Computed properties of CaP2S4 (I4/m)

This crystal was derived from CaB2S4 (I4/m) by replacing B by P.

Method
We optimised the atoms and lattice with plane-wave r2SCAN in our DFT code, keeping the symmetry. We then ran RPA@r2SCAN (VASP) on the result. For comparison we relaxed it with PBEsol (our DFT code).

Computing times, on virtual CPUs of a shared AMD EPYC server
Method | k-points | One run
r2SCAN (our DFT code) | 8×8×8 | 51 s on 1 CPU
r2SCAN (VASP) | 8×8×8 | not given
PBEsol (our DFT code) | 8×8×8 | 36 s on 1 CPU
mBEEF (VASP) | 8×8×8 | not given
HSE06 (our DFT code) | 8×8×8 | 54 s on 8 CPUs
RPA@r2SCAN (VASP) | n/a | not given
One run is the wall time to compute the 7-atom cell from scratch, at fixed geometry with those k-points, plus any analysis of its bands, orbitals and charges, which differs between methods. The RPA's time for a cell covers about twenty starts of its program, on the primitive cell and several k-meshes, which count as one run.

A machine-learned potential finds that this structure, once disturbed, distorts and gains at least 376 meV per atom. The formation energy's elemental references include orthorhombic P and the S8 molecule. The RPA's numerical error is about 5 meV per atom in a crystal with a clear gap and 15 in one without, or at times three times that, so it doesn't resolve smaller differences. The density of states is a broadened average over interpolated bands, and can be 20% or more from the value at the Fermi level itself.

Properties
Formation energy (eV/atom): r2SCAN gives −0.314, PBEsol gives −0.320, RPA@r2SCAN gives −0.311
Volume per atom (Å³): r2SCAN gives 24.12, PBEsol gives 22.33
Density of states at E_F (states/eV per atom): r2SCAN gives 0.21, PBEsol gives 0.34
Highest phonon at Γ (cm⁻¹): PBEsol gives 291

It has no band gap in r2SCAN, and the states at the Fermi level are mainly P p and S p. The machine-learned potential PET-MAD-S 1.6 disagrees on the highest TO phonon at Γ, giving 429 cm⁻¹.

Stability
At 0 K, PBEsol finds it unstable, with imaginary vibration at the zone centre (down to 190i cm⁻¹).

Structure
The crystal is tetragonal (I4/m). Its primitive cell in extended XYZ format, in Å:
7
Lattice="-3.6667 3.6667 3.1401 3.6667 -3.6667 3.1401 3.6667 3.6667 -3.1401" pbc="T T T"
P 0 3.667 1.57
P 3.667 0 1.57
S 2.488 1.288 0
S 1.179 2.378 3.14
S 1.288 4.846 0
S 2.378 -1.179 3.14
Ca 0 0 0